Relaxed structures: HfZrS4

In HfZrS4, one Zr atom in 4 was replaced by In or Sb. All runs used one cell of 24 atoms, in which the atoms and the lattice relaxed.

In substituting for Zr in HfZrS4 (P21/m), 1 in 4, spin-polarized, relaxed in PBEsol (VASP):
24
Lattice="-6.4606 3.7562 1.0636 -6.4606 -3.7562 1.0636 5.0243 0 8.8906" pbc="T T T"
S -3.892 0.939 1.688
Hf -2.078 -0.94 2.062
S -7.178 -2.817 2.245
S -7.107 0.939 2.239
S -10.309 0.939 2.731
Hf -8.538 -0.938 3.125
S -0.167 -0.916 3.718
Zr -5.202 0.939 3.941
In -5.017 -2.817 4.033
S -3.278 -0.872 4.34
S -3.278 2.75 4.34
S -6.627 -0.962 4.781
S -1.24 0.939 6.179
S -4.559 0.939 6.705
S -4.514 -2.817 6.79
Zr -2.718 -0.937 7.052
Zr -2.718 2.815 7.052
S -7.712 0.939 7.218
Hf 0.593 0.939 7.906
S 2.394 -0.943 8.255
S -0.847 -0.954 8.77
S -0.847 2.832 8.77
Hf -5.857 0.939 8.952
S -4.067 -0.935 9.319

Sb substituting for Zr in HfZrS4 (P21/m), 1 in 4, relaxed in PBEsol (VASP):
24
Lattice="-6.4296 3.7658 1.1041 -6.4296 -3.7658 1.1041 4.946 0 8.9008" pbc="T T T"
S -3.838 0.941 1.7
Hf -2.049 -0.952 2.08
S -7.084 -2.824 2.3
S -7.031 0.941 2.261
S -10.207 0.941 2.794
Hf -8.479 -0.931 3.184
S -0.213 -0.987 3.811
Zr -5.161 0.941 3.964
Sb -5.176 -2.824 4.07
S -3.32 -0.901 4.35
S -3.32 2.784 4.35
S -6.642 -0.896 4.915
S -1.298 0.941 6.212
S -4.548 -2.824 6.823
S -4.561 0.941 6.756
Zr -2.75 -0.942 7.119
Zr -2.75 2.825 7.119
S -7.731 0.941 7.315
Hf 0.544 0.941 7.927
S 2.344 -0.939 8.27
S -0.872 -0.957 8.805
S -0.872 2.84 8.805
Hf -5.856 0.941 9.003
S -4.085 -0.944 9.374
